Relaxed structures: SnGe3Se2Te2

In SnGe3Se2Te2, every Ge atom was replaced by Cd or Pb. Each began in the structure of SnGe3Se2Te2, and the atoms and the lattice relaxed within its symmetry.

SnGe3Se2Te2 (Pm), relaxed in rVV10 (our DFT code):
{"group": "Pm", "cell": {"a": 4.615, "b": 4.183, "c": 11.796, "beta": 90.85}, "sites": [["Ge", "1a", 0.6049, 0, 0.3764], ["Ge", "1b", 0.0931, 0.5, 0.129], ["Ge", "1b", 0.3811, 0.5, 0.631], ["Se", "1a", 0.0104, 0, 0.6401], ["Se", "1b", 0.4887, 0.5, 0.8474], ["Sn", "1a", 0.904, 0, 0.8732], ["Te", "1a", 0.504, 0, 0.1397], ["Te", "1b", 0.0139, 0.5, 0.3633]]}

SnGe3Se2Te2 (Pm), relaxed in r2SCAN+rVV10 (our DFT code):
{"group": "Pm", "cell": {"a": 4.64, "b": 4.039, "c": 11.517, "beta": 90.48}, "sites": [["Ge", "1a", 0.5957, 0, 0.3778], ["Ge", "1b", 0.0885, 0.5, 0.1271], ["Ge", "1b", 0.3884, 0.5, 0.6277], ["Se", "1a", 0.0309, 0, 0.6447], ["Se", "1b", 0.5066, 0.5, 0.843], ["Sn", "1a", 0.9062, 0, 0.8767], ["Te", "1a", 0.4888, 0, 0.1417], ["Te", "1b", 0.9948, 0.5, 0.3613]]}

SnGe3Se2Te2 (Pm), relaxed in LDA (SIESTA):
{"group": "Pm", "cell": {"a": 4.35, "b": 4.075, "c": 11.214, "beta": 90.66}, "sites": [["Ge", "1a", 0.5917, 0, 0.3928], ["Ge", "1b", 0.0807, 0.5, 0.116], ["Ge", "1b", 0.3936, 0.5, 0.6214], ["Se", "1a", 0.0024, 0, 0.636], ["Se", "1b", 0.4829, 0.5, 0.8483], ["Sn", "1a", 0.9225, 0, 0.8817], ["Te", "1a", 0.5096, 0, 0.1429], ["Te", "1b", 0.0167, 0.5, 0.361]]}

SnPb3Se2Te2 (Pm), relaxed in rVV10 (our DFT code):
{"group": "Pm", "cell": {"a": 4.608, "b": 4.518, "c": 12.763, "beta": 90.64}, "sites": [["Pb", "1a", 0.7452, 0, 0.6195], ["Pb", "1b", 0.209, 0.5, 0.3691], ["Pb", "1b", 0.2543, 0.5, 0.8858], ["Se", "1a", 0.7597, 0, 0.3674], ["Se", "1b", 0.2993, 0.5, 0.1266], ["Sn", "1a", 0.7086, 0, 0.1345], ["Te", "1a", 0.7661, 0, 0.875], ["Te", "1b", 0.2578, 0.5, 0.6222]]}

SnPb3Se2Te2 (Pm), relaxed in LDA (SIESTA):
{"group": "Pm", "cell": {"a": 4.432, "b": 4.403, "c": 12.407, "beta": 90.15}, "sites": [["Pb", "1a", 0.7478, 0, 0.6163], ["Pb", "1b", 0.2336, 0.5, 0.3691], ["Pb", "1b", 0.2513, 0.5, 0.8847], ["Se", "1a", 0.754, 0, 0.3694], ["Se", "1b", 0.2799, 0.5, 0.1272], ["Sn", "1a", 0.7217, 0, 0.1313], ["Te", "1a", 0.7574, 0, 0.8762], ["Te", "1b", 0.2542, 0.5, 0.6258]]}

SnCd3Se2Te2 (Pm), held on the lattice of SnGe3Se2Te2, relaxed in rVV10 (our DFT code):
{"group": "Pm", "cell": {"a": 4.577, "b": 4.194, "c": 11.927, "beta": 91.26}, "sites": [["Cd", "1a", 0.7545, 0, 0.384], ["Cd", "1b", 0.1744, 0.5, 0.6301], ["Cd", "1b", 0.2564, 0.5, 0.1183], ["Se", "1a", 0.7686, 0, 0.6232], ["Se", "1b", 0.2943, 0.5, 0.8645], ["Sn", "1a", 0.7218, 0, 0.8619], ["Te", "1a", 0.7633, 0, 0.1314], ["Te", "1b", 0.2667, 0.5, 0.3866]]}

SnCd3Se2Te2 (Pm), held on the lattice of SnGe3Se2Te2, relaxed in LDA (SIESTA):
{"group": "Pm", "cell": {"a": 4.34, "b": 4.08, "c": 11.29, "beta": 90.92}, "sites": [["Cd", "1a", 0.7579, 0, 0.3833], ["Cd", "1b", 0.1871, 0.5, 0.6306], ["Cd", "1b", 0.25, 0.5, 0.1179], ["Se", "1a", 0.7507, 0, 0.6205], ["Se", "1b", 0.2823, 0.5, 0.8692], ["Sn", "1a", 0.7518, 0, 0.8652], ["Te", "1a", 0.7562, 0, 0.1316], ["Te", "1b", 0.2641, 0.5, 0.3817]]}
